Relaxed structures: Ag4Zn

In Ag4Zn, one Zn atom in 7 was replaced by Mg, Cu or In. All runs used one cell of 35 atoms, in which the atoms and the lattice relaxed.

Ag4Zn (C2/m), relaxed in r2SCAN:
{"group": "C2/m", "cell": {"a": 4.853, "b": 14.698, "c": 2.912, "beta": 126.79}, "sites": [["Ag", "4g", 0, 0.1988, 0], ["Ag", "4g", 0, 0.4047, 0], ["Zn", "2a", 0, 0, 0]]}

Ag4Zn (C2/m), relaxed in PBEsol:
{"group": "C2/m", "cell": {"a": 4.809, "b": 14.507, "c": 2.883, "beta": 126.72}, "sites": [["Ag", "4g", 0, 0.1989, 0], ["Ag", "4g", 0, 0.4044, 0], ["Zn", "2a", 0, 0, 0]]}

Ag4Zn (C2/m), relaxed in HSE06:
{"group": "C2/m", "cell": {"a": 4.904, "b": 14.806, "c": 2.939, "beta": 126.74}, "sites": [["Ag", "4g", 0, 0.1989, 0], ["Ag", "4g", 0, 0.4044, 0], ["Zn", "2a", 0, 0, 0]]}

Mg substituting for Zn in Ag4Zn (C2/m), 1 in 7, relaxed in r2SCAN:
{"group": "C2/m", "cell": {"a": 9.588, "b": 14.691, "c": 8.341, "beta": 93.67}, "sites": [["Ag", "4g", 0, 0.1993, 0], ["Ag", "4g", 0, 0.4044, 0], ["Ag", "8j", 0.0696, 0.3008, 0.2858], ["Ag", "8j", 0.0717, 0.0961, 0.2909], ["Ag", "8j", 0.1433, 0.4046, 0.5693], ["Ag", "8j", 0.1439, 0.2001, 0.5729], ["Ag", "8j", 0.216, 0.3025, 0.8578], ["Ag", "8j", 0.2171, 0.0963, 0.8548], ["Mg", "2a", 0, 0, 0], ["Zn", "4i", 0.0692, 0.5, 0.2855], ["Zn", "4i", 0.143, 0, 0.5753], ["Zn", "4i", 0.2112, 0.5, 0.8545]]}

Mg substituting for Zn in Ag4Zn (C2/m), 1 in 7, relaxed in PBEsol:
{"group": "C2/m", "cell": {"a": 9.493, "b": 14.49, "c": 8.274, "beta": 93.78}, "sites": [["Ag", "4g", 0, 0.1997, 0], ["Ag", "4g", 0, 0.4041, 0], ["Ag", "8j", 0.0696, 0.3006, 0.286], ["Ag", "8j", 0.0717, 0.0965, 0.2907], ["Ag", "8j", 0.1432, 0.4042, 0.5696], ["Ag", "8j", 0.1439, 0.2002, 0.5728], ["Ag", "8j", 0.2159, 0.3022, 0.8578], ["Ag", "8j", 0.2171, 0.0967, 0.8548], ["Mg", "2a", 0, 0, 0], ["Zn", "4i", 0.0696, 0.5, 0.2858], ["Zn", "4i", 0.1429, 0, 0.5747], ["Zn", "4i", 0.211, 0.5, 0.8545]]}

Mg substituting for Zn in Ag4Zn (C2/m), 1 in 7, relaxed in HSE06:
{"group": "C2/m", "cell": {"a": 9.675, "b": 14.791, "c": 8.437, "beta": 93.75}, "sites": [["Ag", "4g", 0, 0.1995, 0], ["Ag", "4g", 0, 0.4041, 0], ["Ag", "8j", 0.0698, 0.3007, 0.2859], ["Ag", "8j", 0.0718, 0.0964, 0.2901], ["Ag", "8j", 0.1432, 0.4043, 0.5696], ["Ag", "8j", 0.1438, 0.2, 0.5727], ["Ag", "8j", 0.2158, 0.3022, 0.8578], ["Ag", "8j", 0.2167, 0.0966, 0.8553], ["Mg", "2a", 0, 0, 0], ["Zn", "4i", 0.0699, 0.5, 0.2857], ["Zn", "4i", 0.1427, 0, 0.575], ["Zn", "4i", 0.2111, 0.5, 0.8546]]}

Cu substituting for Zn in Ag4Zn (C2/m), 1 in 7, relaxed in r2SCAN:
{"group": "C2/m", "cell": {"a": 9.557, "b": 14.588, "c": 8.343, "beta": 93.94}, "sites": [["Ag", "4g", 0, 0.1978, 0], ["Ag", "4g", 0, 0.4046, 0], ["Ag", "8j", 0.0707, 0.0953, 0.2847], ["Ag", "8j", 0.0716, 0.3016, 0.2853], ["Ag", "8j", 0.1427, 0.1987, 0.5712], ["Ag", "8j", 0.1432, 0.4046, 0.5721], ["Ag", "8j", 0.2131, 0.0953, 0.8572], ["Ag", "8j", 0.2144, 0.3015, 0.8574], ["Cu", "2a", 0, 0, 0], ["Zn", "4i", 0.0711, 0.5, 0.2854], ["Zn", "4i", 0.1425, 0, 0.5718], ["Zn", "4i", 0.2218, 0.5, 0.8611]]}

Cu substituting for Zn in Ag4Zn (C2/m), 1 in 7, relaxed in PBEsol:
{"group": "C2/m", "cell": {"a": 9.449, "b": 14.425, "c": 8.266, "beta": 93.95}, "sites": [["Ag", "4g", 0, 0.1981, 0], ["Ag", "4g", 0, 0.4043, 0], ["Ag", "8j", 0.0707, 0.0956, 0.2848], ["Ag", "8j", 0.0717, 0.3014, 0.2853], ["Ag", "8j", 0.1426, 0.1989, 0.5711], ["Ag", "8j", 0.1432, 0.4043, 0.5721], ["Ag", "8j", 0.2132, 0.0956, 0.8571], ["Ag", "8j", 0.2144, 0.3012, 0.8573], ["Cu", "2a", 0, 0, 0], ["Zn", "4i", 0.0711, 0.5, 0.2855], ["Zn", "4i", 0.1425, 0, 0.5717], ["Zn", "4i", 0.2213, 0.5, 0.861]]}

Cu substituting for Zn in Ag4Zn (C2/m), 1 in 7, relaxed in HSE06:
{"group": "C2/m", "cell": {"a": 9.646, "b": 14.692, "c": 8.444, "beta": 94.08}, "sites": [["Ag", "4g", 0, 0.198, 0], ["Ag", "4g", 0, 0.4043, 0], ["Ag", "8j", 0.0707, 0.0956, 0.285], ["Ag", "8j", 0.0715, 0.3014, 0.2853], ["Ag", "8j", 0.1427, 0.1989, 0.5713], ["Ag", "8j", 0.1432, 0.4042, 0.572], ["Ag", "8j", 0.2132, 0.0957, 0.857], ["Ag", "8j", 0.2145, 0.3014, 0.8575], ["Cu", "2a", 0, 0, 0], ["Zn", "4i", 0.0711, 0.5, 0.2854], ["Zn", "4i", 0.1425, 0, 0.5721], ["Zn", "4i", 0.2218, 0.5, 0.8611]]}

In substituting for Zn in Ag4Zn (C2/m), 1 in 7, relaxed in r2SCAN:
{"group": "C2/m", "cell": {"a": 9.606, "b": 14.888, "c": 8.265, "beta": 93.04}, "sites": [["Ag", "4g", 0, 0.2003, 0], ["Ag", "4g", 0, 0.4047, 0], ["Ag", "8j", 0.0694, 0.3004, 0.2862], ["Ag", "8j", 0.0719, 0.0964, 0.2946], ["Ag", "8j", 0.1426, 0.405, 0.5696], ["Ag", "8j", 0.1442, 0.2006, 0.5727], ["Ag", "8j", 0.2157, 0.3021, 0.8575], ["Ag", "8j", 0.2199, 0.0966, 0.8528], ["In", "2a", 0, 0, 0], ["Zn", "4i", 0.0686, 0.5, 0.286], ["Zn", "4i", 0.1457, 0, 0.5731], ["Zn", "4i", 0.2082, 0.5, 0.853]]}

In substituting for Zn in Ag4Zn (C2/m), 1 in 7, relaxed in PBEsol:
{"group": "C2/m", "cell": {"a": 9.51, "b": 14.633, "c": 8.228, "beta": 93.29}, "sites": [["Ag", "4g", 0, 0.2006, 0], ["Ag", "4g", 0, 0.4042, 0], ["Ag", "8j", 0.0695, 0.3004, 0.2863], ["Ag", "8j", 0.072, 0.0968, 0.2939], ["Ag", "8j", 0.1426, 0.4045, 0.5697], ["Ag", "8j", 0.1441, 0.2005, 0.5726], ["Ag", "8j", 0.2157, 0.3018, 0.8574], ["Ag", "8j", 0.2195, 0.097, 0.8532], ["In", "2a", 0, 0, 0], ["Zn", "4i", 0.0691, 0.5, 0.2861], ["Zn", "4i", 0.1453, 0, 0.5729], ["Zn", "4i", 0.2082, 0.5, 0.8531]]}

In substituting for Zn in Ag4Zn (C2/m), 1 in 7, relaxed in HSE06:
{"group": "C2/m", "cell": {"a": 9.695, "b": 15.013, "c": 8.339, "beta": 93.0}, "sites": [["Ag", "4g", 0, 0.2003, 0], ["Ag", "4g", 0, 0.4044, 0], ["Ag", "8j", 0.0697, 0.3004, 0.2862], ["Ag", "8j", 0.0719, 0.0966, 0.2935], ["Ag", "8j", 0.1426, 0.4047, 0.5699], ["Ag", "8j", 0.144, 0.2004, 0.5724], ["Ag", "8j", 0.2154, 0.3016, 0.8572], ["Ag", "8j", 0.2194, 0.0967, 0.8534], ["In", "2a", 0, 0, 0], ["Zn", "4i", 0.0687, 0.5, 0.2858], ["Zn", "4i", 0.1457, 0, 0.5726], ["Zn", "4i", 0.2089, 0.5, 0.8537]]}
